CaBiSbO4 (Cm)

This crystal was modelled from CaBi2O4 (C2/m) by replacing 50% of the Bi by Sb in an ordered pattern.

How was it computed?
PBEsol: plane-wave DFT (VASP), gave the structure
HSE06: hybrid DFT (VASP), at the PBEsol geometry
SevenNet-l3i5: machine-learned potential, relaxed for itself

Computing times, on virtual CPUs of a shared Intel Xeon server
Method | k-points | One run
PBEsol (VASP) | 7×7×4 | 2.1 min on 1 CPU
r2SCAN (VASP) | 7×7×4 | 3.3 min on 2 CPUs
mBEEF (VASP) | 7×7×4 | 3.9 min on 2 CPUs
HSE06 (VASP) | 4×4×2 | 5.1 min on 6 CPUs
DSH (VASP) | 4×4×2 | 7.8 min on 4 CPUs
SevenNet-l3i5 | n/a | under 1 s on 1 CPU
One run is the wall time to compute the 7-atom cell from scratch, at fixed geometry with those k-points, plus any analysis of its bands, orbitals and charges, which differs between methods. One run of DSH (VASP) leaves out the run for its permittivity.

Spin-orbit coupling is left out of the properties listed below, though the crystal holds Bi and Sb.

Where are the atoms?
The crystal is monoclinic (Cm). Its primitive cell in fractional coordinates:
a, b, c = 5.82, 5.82, 6.48 Å; α, β, γ = 112.61°, 112.61°, 34.98°
O 0.1898 0.1898 0.3381
O 0.8065 0.8065 0.6778
O 0.3639 0.3639 0.0327
O 0.6313 0.6313 0.9578
Ca 0.0032 0.0032 0.9963
Sb 0.2112 0.2112 0.7221
Bi 0.794 0.794 0.2753

What is known of its stability?
At 0 K, PBEsol finds no imaginary vibration at the zone centre, though SevenNet-l3i5 finds it unstable, with imaginary vibration in a supercell of 56 atoms (down to 42i cm⁻¹). Its PBEsol energy of mixing from CaBi2O4 and CaSb2O4 in the C2/m structure is +6 meV/atom.

What does the calculation predict?
Property | Method and value
Band gap (eV) | PBEsol gives 1.85, HSE06 gives 2.94
Formation energy (eV/atom) | PBEsol gives −1.836, SevenNet-l3i5 gives −1.753
Volume per atom (Å³) | PBEsol gives 16.45, SevenNet-l3i5 gives 17.44
Mean static permittivity | PBEsol gives 30.6
Bulk modulus (GPa) | PBEsol gives 48, SevenNet-l3i5 gives 36
Harmonic-mean electron mass (m_e) | PBEsol gives 0.595

In PBEsol the gap is indirect; the valence edge is mainly O p.